Computed properties of Y4Sc3GaN8 (P2/m)

Y4Sc3GaN8 was modelled from Y4Sc3InN8 (P2/m; itself made from ScN by substitution) by replacing In by Ga.

The geometry is from PBEsol (VASP, 520 eV cutoff) under symmetry constraints. Single-point runs followed with the hybrid HSEsol (VASP). Values from the machine-learned potential PET-OMat-S follow a separate relaxation.

Computing times, on virtual CPUs of a shared server
Method | k-points | One run
PBEsol (VASP) | 4×7×2 | 3.5 min on 2 CPUs
r2SCAN (VASP) | 4×7×2 | 5.5 min on 2 CPUs
HSEsol (VASP) | 2×4×1 | 6.7 min on 4 CPUs
PET-OMat-S | n/a | under 1 s on 1 CPU
One run is the wall time to compute the 16-atom cell from scratch, at fixed geometry with those k-points, plus any analysis of its bands, orbitals and charges, which differs between methods.

The crystal is monoclinic (P2/m). Its primitive cell in extended XYZ format, in Å:
16
Lattice="-0.894 0 -5.6261 0 3.28 0 10.8784 0 -0.0564" pbc="T T T"
N 3.899 0 -0.699
N 6.085 0 -4.983
N 9.431 1.64 -0.717
N 8.911 0 -3.658
N 0.554 1.64 -4.965
N 1.073 0 -2.025
N 3.626 1.64 -3.412
N 6.358 1.64 -2.27
Sc 0 0 0
Sc 7.482 1.64 -4.332
Sc 2.502 1.64 -1.35
Y 2.099 0 -4.168
Y 5.439 1.64 -0.028
Y 7.886 0 -1.515
Y -0.447 1.64 -2.813
Ga 4.992 0 -2.841

Y has 6 N at 2.34 to 2.42 Å; Sc has 6 N at 2.25 to 2.35 Å; Ga has 6 N at 2.21 to 2.40 Å.

At 0 K, PET-OMat-S finds it unstable, with imaginary vibration at the zone centre (down to 72i cm⁻¹).

Property | Method and value
Band gap (eV) | PBEsol gives 0.16, HSEsol gives 1.17
Formation energy (eV/atom) | PBEsol gives −1.671, PET-OMat-S gives −1.565
Volume per atom (Å³) | PBEsol gives 12.56, PET-OMat-S gives 12.96
Bulk modulus (GPa) | PET-OMat-S gives 164

The PBEsol gap is so narrow that the bands may be crossed or inverted.